Relaxed structures: Cs6GaBAs4

In Cs6GaBAs4, every Cs atom was replaced by K or Rb. Each began in the structure of Cs6GaBAs4, and the atoms and the lattice relaxed within its symmetry.

Cs6GaBAs4 (C2), relaxed in HSE06 (VASP):
{"group": "C2", "cell": {"a": 10.843, "b": 10.147, "c": 9.954, "beta": 108.92}, "sites": [["As", "4c", 0.1199, 0.2175, 0.3998], ["As", "4c", 0.1524, 0.7741, 0.894], ["B", "2b", 0, 0.2149, 0.5], ["Cs", "2a", 0, 0.1619, 0], ["Cs", "2b", 0, 0.852, 0.5], ["Cs", "4c", 0.1902, 0.4534, 0.7259], ["Cs", "4c", 0.2145, 0.5489, 0.2435], ["Ga", "2a", 0, 0.7835, 0]]}

K6GaBAs4 (C2), relaxed in PBEsol (GPAW):
{"group": "C2", "cell": {"a": 10.551, "b": 9.266, "c": 8.608, "beta": 109.36}, "sites": [["As", "4c", 0.1371, 0.2197, 0.4035], ["As", "4c", 0.1729, 0.7709, 0.9011], ["B", "2b", 0, 0.2144, 0.5], ["Ga", "2a", 0, 0.7869, 0], ["K", "2a", 0, 0.1581, 0], ["K", "2b", 0, 0.8646, 0.5], ["K", "4c", 0.1813, 0.4526, 0.7271], ["K", "4c", 0.2096, 0.5448, 0.2416]]}

K6GaBAs4 (C2), relaxed in r2SCAN (VASP):
{"group": "C2", "cell": {"a": 10.628, "b": 9.323, "c": 8.805, "beta": 109.97}, "sites": [["As", "4c", 0.133, 0.2202, 0.4037], ["As", "4c", 0.1678, 0.7713, 0.9032], ["B", "2b", 0, 0.2155, 0.5], ["Ga", "2a", 0, 0.7849, 0], ["K", "2a", 0, 0.1591, 0], ["K", "2b", 0, 0.8629, 0.5], ["K", "4c", 0.1835, 0.4543, 0.7267], ["K", "4c", 0.2113, 0.5431, 0.2418]]}

Rb6GaBAs4 (C2), relaxed in PBEsol (GPAW):
{"group": "C2", "cell": {"a": 10.632, "b": 9.623, "c": 9.136, "beta": 109.07}, "sites": [["As", "4c", 0.1312, 0.219, 0.4013], ["As", "4c", 0.1667, 0.7726, 0.8983], ["B", "2b", 0, 0.2147, 0.5], ["Ga", "2a", 0, 0.7855, 0], ["Rb", "2a", 0, 0.1571, 0], ["Rb", "2b", 0, 0.8603, 0.5], ["Rb", "4c", 0.1845, 0.4527, 0.7272], ["Rb", "4c", 0.2103, 0.5469, 0.2434]]}

Rb6GaBAs4 (C2), relaxed in r2SCAN (VASP):
{"group": "C2", "cell": {"a": 10.617, "b": 9.701, "c": 9.408, "beta": 109.86}, "sites": [["As", "4c", 0.1268, 0.2195, 0.4008], ["As", "4c", 0.1601, 0.7725, 0.8972], ["B", "2b", 0, 0.2155, 0.5], ["Ga", "2a", 0, 0.7842, 0], ["Rb", "2a", 0, 0.1595, 0], ["Rb", "2b", 0, 0.8567, 0.5], ["Rb", "4c", 0.1878, 0.4535, 0.7266], ["Rb", "4c", 0.2128, 0.5465, 0.2433]]}

Rb6GaBAs4 (C2), held on the lattice of Cs6GaBAs4, relaxed in HSE06 (VASP):
{"group": "C2", "cell": {"a": 10.846, "b": 10.151, "c": 9.952, "beta": 108.95}, "sites": [["As", "4c", 0.124, 0.2152, 0.4038], ["As", "4c", 0.1591, 0.7708, 0.9009], ["B", "2b", 0, 0.213, 0.5], ["Ga", "2a", 0, 0.78, 0], ["Rb", "2a", 0, 0.1663, 0], ["Rb", "2b", 0, 0.8551, 0.5], ["Rb", "4c", 0.1839, 0.4542, 0.7213], ["Rb", "4c", 0.2313, 0.5526, 0.2364]]}

Rb6GaBAs4 (C2), held on the lattice of Cs6GaBAs4, relaxed in PBEsol (GPAW):
{"group": "C2", "cell": {"a": 10.495, "b": 9.95, "c": 9.876, "beta": 109.12}, "sites": [["As", "4c", 0.1273, 0.218, 0.4009], ["As", "4c", 0.1562, 0.7698, 0.8867], ["B", "2b", 0, 0.2147, 0.5], ["Ga", "2a", 0, 0.7814, 0], ["Rb", "2a", 0, 0.1647, 0], ["Rb", "2b", 0, 0.8533, 0.5], ["Rb", "4c", 0.1879, 0.4525, 0.7199], ["Rb", "4c", 0.2236, 0.5527, 0.2406]]}

Rb6GaBAs4 (C2), held on the lattice of Cs6GaBAs4, relaxed in r2SCAN (VASP):
{"group": "C2", "cell": {"a": 10.56, "b": 10.104, "c": 10.189, "beta": 109.57}, "sites": [["As", "4c", 0.1215, 0.2184, 0.4], ["As", "4c", 0.1454, 0.7687, 0.8824], ["B", "2b", 0, 0.2158, 0.5], ["Ga", "2a", 0, 0.7791, 0], ["Rb", "2a", 0, 0.1678, 0], ["Rb", "2b", 0, 0.8516, 0.5], ["Rb", "4c", 0.1927, 0.4534, 0.7173], ["Rb", "4c", 0.2263, 0.5524, 0.2405]]}
